Relaxed structures: AuGaAl

In strained AuGaAl, one Ga atom in 8 was replaced by Li, Si or In. All runs used one cell of 24 atoms, in which the atoms and the lattice normal to the strained plane relaxed.

Li substituting for Ga in AuGaAl (I-4m2), under +4.5% of biaxial strain in the (001) plane, 1 in 8, relaxed in PBEsol (VASP):
{"group": "I-4m2", "cell": {"a": 8.899, "c": 11.35}, "sites": [["Al", "2c", 0, 0.5, 0.25], ["Al", "2d", 0, 0.5, 0.75], ["Al", "4e", 0, 0, 0.2498], ["Al", "8g", 0.2461, 0.2461, 0], ["Au", "8i", 0, 0.2499, 0.1283], ["Au", "8i", 0, 0.251, 0.6232], ["Ga", "2b", 0, 0, 0.5], ["Ga", "4f", 0, 0.5, 0.0017], ["Ga", "8h", 0.2484, 0.2516, 0.75], ["Li", "2a", 0, 0, 0]]}

Si substituting for Ga in AuGaAl (I-4m2), under +4.5% of biaxial strain in the (001) plane, 1 in 8, relaxed in PBEsol (VASP):
{"group": "I-4m2", "cell": {"a": 8.899, "c": 11.306}, "sites": [["Al", "2c", 0, 0.5, 0.25], ["Al", "2d", 0, 0.5, 0.75], ["Al", "4e", 0, 0, 0.2495], ["Al", "8g", 0.2478, 0.2478, 0.5], ["Au", "8i", 0, 0.2464, 0.1216], ["Au", "8i", 0, 0.2492, 0.6263], ["Ga", "2b", 0, 0, 0.5], ["Ga", "4f", 0, 0.5, 0.5011], ["Ga", "8h", 0.2491, 0.2509, 0.25], ["Si", "2a", 0, 0, 0]]}

In substituting for Ga in AuGaAl (I-4m2), under +4.5% of biaxial strain in the (001) plane, 1 in 8, relaxed in PBEsol (VASP):
{"group": "I-4m2", "cell": {"a": 8.899, "c": 11.525}, "sites": [["Al", "2c", 0, 0.5, 0.25], ["Al", "2d", 0, 0.5, 0.75], ["Al", "4e", 0, 0, 0.2548], ["Al", "8g", 0.2487, 0.2487, 0.5], ["Au", "8i", 0, 0.2513, 0.6243], ["Au", "8i", 0, 0.2559, 0.1293], ["Ga", "2b", 0, 0, 0.5], ["Ga", "4f", 0, 0.5, 0.0003], ["Ga", "8h", 0.2489, 0.2511, 0.75], ["In", "2a", 0, 0, 0]]}
